UCo2Pt2Sn (P-4m2)

This crystal was built from UNi4Sn (F-43m) by replacing Ni by Co, then making a 2 + 2 superlattice of Co and Pt (001) planes.

The DFT code relaxed the cell in PBEsol, with the DFT code's soft PAW datasets, plane waves to 420 eV, Gaussian smearing of 0.1 eV. A copy was also relaxed with the machine-learned potential PET-OMat-S.

Computing times, on virtual CPUs of a shared AMD EPYC server
Method | k-points | One run
PBEsol | 6×6×4 | 1.8 min on 6 CPUs
PET-OMat-S | n/a | under 1 s on 1 CPU
One run is the wall time to compute the 12-atom cell from scratch, at fixed geometry with those k-points, plus any analysis of its bands, orbitals and charges, which differs between methods.

A machine-learned potential finds that this structure, once disturbed, distorts and gains at least 44 meV per atom. Several 5f metals to which DFT gives moments, such as δ-Pu and UAl2, really have no magnetic order. Spin-orbit coupling is strong in a 5f shell, and a method leaves it out unless its name or settings say otherwise. PBEsol: Without a Hubbard U, the 5f levels lie too near the Fermi level, and PBEsol's volumes for magnetic 5f compounds are typically 4 to 5% below the measured ones. Bulk UCo2Pt2Sn (2 + 2 superlattice) was computed with parallel spins. At its relaxed geometry under PBEsol, one antiparallel start ends about 20 meV per magnetic atom higher, and no other order was tried.

data_UCo2Pt2Sn
_symmetry_space_group_name_H-M 'P-4m2'
_symmetry_Int_Tables_number 115
_cell_length_a 5.216
_cell_length_b 5.216
_cell_length_c 7.028
_cell_angle_alpha 90
_cell_angle_beta 90
_cell_angle_gamma 90
loop_
_atom_site_label
_atom_site_fract_x
_atom_site_fract_y
_atom_site_fract_z
Pt1 0.5 0.2469 0.1415
Co1 0.2599 0 0.4001
Sn1 0 0 0
Sn2 0.5 0.5 0.5
U1 0 0.5 0.2655

Property | Method and value
Formation energy (eV/atom) | PET-OMat-S gives −0.315
Volume per atom (Å³) | PET-OMat-S gives 16.58

r2SCAN in a DFT program has no result, as it didn't converge within the allowed steps. The hybrid HSE06 in a DFT program has no result, as its electronic state failed the program's own checks.

At 0 K, PET-OMat-S finds it unstable, with imaginary vibration at the zone centre (down to 96i cm⁻¹).